Relaxed structures: CoNi4Al5

A uniaxial stress strained CoNi4Al5 along [100]. Positive strain is tensile. The atoms and the rest of the lattice relaxed, so that the only stress is the imposed one.

CoNi4Al5 (P4/mmm), -1% uniaxial strain along [100], relaxed in PBEsol (VASP):
{"group": "Pmmm", "cell": {"a": 2.816, "b": 2.853, "c": 14.439}, "sites": [["Al", "1h", 0.5, 0.5, 0.5], ["Al", "2t", 0.5, 0.5, 0.0983], ["Al", "2t", 0.5, 0.5, 0.2994], ["Co", "1a", 0, 0, 0], ["Ni", "2q", 0, 0, 0.1988], ["Ni", "2q", 0, 0, 0.3994]]}

CoNi4Al5 (P4/mmm), -0.5% uniaxial strain along [100], relaxed in PBEsol (VASP):
{"group": "Pmmm", "cell": {"a": 2.83, "b": 2.849, "c": 14.412}, "sites": [["Al", "1h", 0.5, 0.5, 0.5], ["Al", "2t", 0.5, 0.5, 0.0984], ["Al", "2t", 0.5, 0.5, 0.2994], ["Co", "1a", 0, 0, 0], ["Ni", "2q", 0, 0, 0.1988], ["Ni", "2q", 0, 0, 0.3993]]}

CoNi4Al5 (P4/mmm), +0.5% uniaxial strain along [100], relaxed in PBEsol (VASP):
{"group": "Pmmm", "cell": {"a": 2.84, "b": 2.858, "c": 14.355}, "sites": [["Al", "1h", 0.5, 0.5, 0.5], ["Al", "2t", 0.5, 0.5, 0.0984], ["Al", "2t", 0.5, 0.5, 0.2993], ["Co", "1a", 0, 0, 0], ["Ni", "2q", 0, 0, 0.1987], ["Ni", "2q", 0, 0, 0.3992]]}

CoNi4Al5 (P4/mmm), +1% uniaxial strain along [100], relaxed in PBEsol (VASP):
{"group": "Pmmm", "cell": {"a": 2.836, "b": 2.873, "c": 14.323}, "sites": [["Al", "1h", 0.5, 0.5, 0.5], ["Al", "2t", 0.5, 0.5, 0.0983], ["Al", "2t", 0.5, 0.5, 0.2993], ["Co", "1a", 0, 0, 0], ["Ni", "2q", 0, 0, 0.1987], ["Ni", "2q", 0, 0, 0.3992]]}

CoNi4Al5 (P4/mmm), +1% uniaxial strain along [100], other dimensions held, relaxed in PBEsol (VASP):
{"group": "Pmmm", "cell": {"a": 2.844, "b": 2.873, "c": 14.384}, "sites": [["Al", "1h", 0.5, 0.5, 0.5], ["Al", "2t", 0.5, 0.5, 0.0983], ["Al", "2t", 0.5, 0.5, 0.2993], ["Co", "1a", 0, 0, 0], ["Ni", "2q", 0, 0, 0.1987], ["Ni", "2q", 0, 0, 0.3992]]}
